Relaxed structures: TlF3

Films of TlF3 were cut with (010) or (100) faces. Each has the bulk's composition, and bare surfaces. The in-plane lattice was held at the bulk's, and all atoms relaxed.

TlF3 (Pnma), relaxed in r2SCAN (VASP):
{"group": "Pnma", "cell": {"a": 5.942, "b": 7.008, "c": 4.803}, "sites": [["F", "4c", 0.0343, 0.75, 0.3716], ["F", "8d", 0.1635, 0.567, 0.8429], ["Tl", "4c", 0.13, 0.25, 0.0401]]}

TlF3 (Pnma), relaxed in PBEsol (GPAW):
{"group": "Pnma", "cell": {"a": 5.853, "b": 7.058, "c": 4.872}, "sites": [["F", "4c", 0.036, 0.75, 0.3665], ["F", "8d", 0.1621, 0.5681, 0.8377], ["Tl", "4c", 0.1289, 0.25, 0.0395]]}

The (010) surface of TlF3 (Pnma), 10.6 Å film, relaxed in r2SCAN (VASP):
24
Lattice="4.8009 0 0 0 5.9423 0 0 0 22.6305" pbc="T T F"
F 1.51 2.054 6.525
F 0.891 5.025 6.525
F 4.046 2.732 7.629
F 3.155 5.703 7.629
Tl 0.263 0.773 7.799
Tl 2.138 3.745 7.799
F 1.614 2 9.124
F 0.787 4.971 9.124
F 4.023 0.952 10.01
F 3.178 3.924 10.01
F 1.781 0.203 11.315
Tl 2.6 2.198 11.315
F 0.62 3.174 11.315
Tl 4.601 5.169 11.315
F 4.023 0.952 12.62
F 3.178 3.924 12.62
F 1.614 2 13.506
F 0.787 4.971 13.506
Tl 0.263 0.773 14.832
Tl 2.138 3.745 14.832
F 4.046 2.732 15.002
F 3.155 5.703 15.002
F 1.51 2.054 16.106
F 0.891 5.025 16.106

The (010) surface of TlF3 (Pnma), 10.6 Å film, relaxed in PBEsol (GPAW):
24
Lattice="4.8714 0 0 0 5.8535 0 0 0 22.6305" pbc="T T F"
F 1.492 2.034 6.511
F 0.944 4.96 6.511
F 4.072 2.673 7.587
F 3.235 5.599 7.587
Tl 0.259 0.76 7.79
Tl 2.177 3.687 7.79
F 1.618 1.977 9.112
F 0.818 4.904 9.112
F 4.058 0.932 10.011
F 3.25 3.859 10.011
F 1.786 0.21 11.315
Tl 2.63 2.173 11.315
F 0.649 3.136 11.315
Tl 4.677 5.1 11.315
F 4.058 0.932 12.62
F 3.25 3.859 12.62
F 1.618 1.977 13.518
F 0.818 4.904 13.518
Tl 0.259 0.76 14.841
Tl 2.177 3.687 14.841
F 4.072 2.673 15.043
F 3.235 5.599 15.043
F 1.492 2.034 16.12
F 0.944 4.96 16.12

The (100) surface of TlF3 (Pnma), 8.8 Å film, relaxed in r2SCAN (VASP):
24
Lattice="7.0069 0 0 0 4.8009 0 0 0 20.78" pbc="T T F"
F 3.664 2.787 6.301
F 6.846 2.787 6.301
Tl 1.752 2.371 7.009
F 5.255 0.659 7.232
F 1.752 4.546 7.509
Tl 5.255 2.552 8.063
F 0.458 1.695 8.645
F 3.045 1.695 8.645
F 3.968 4.023 9.298
F 6.542 4.023 9.298
Tl 1.752 0.2 9.727
F 5.255 1.744 10.176
F 1.752 3.057 10.604
Tl 5.255 4.601 11.053
F 0.465 0.777 11.481
F 3.039 0.777 11.481
F 3.962 3.105 12.135
F 6.548 3.105 12.135
Tl 1.752 2.249 12.717
F 5.255 0.254 13.271
F 1.752 4.142 13.548
Tl 5.255 2.43 13.771
F 0.161 2.014 14.479
F 3.343 2.014 14.479

The (100) surface of TlF3 (Pnma), 8.8 Å film, relaxed in PBEsol (GPAW):
24
Lattice="7.0581 0 0 0 4.8714 0 0 0 20.78" pbc="T T F"
F 3.661 2.861 6.367
F 6.926 2.861 6.367
Tl 1.765 2.467 7.11
F 5.294 0.747 7.203
F 1.765 4.61 7.598
Tl 5.294 2.579 8.094
F 0.46 1.694 8.683
F 3.069 1.694 8.683
F 4.018 4.052 9.283
F 6.569 4.052 9.283
Tl 1.765 0.229 9.762
F 5.294 1.723 10.192
F 1.765 3.149 10.588
Tl 5.294 4.642 11.018
F 0.489 0.82 11.497
F 3.04 0.82 11.497
F 3.989 3.177 12.097
F 6.598 3.177 12.097
Tl 1.765 2.293 12.686
F 5.294 0.262 13.182
F 1.765 4.124 13.577
Tl 5.294 2.405 13.67
F 0.132 2.01 14.413
F 3.397 2.01 14.413
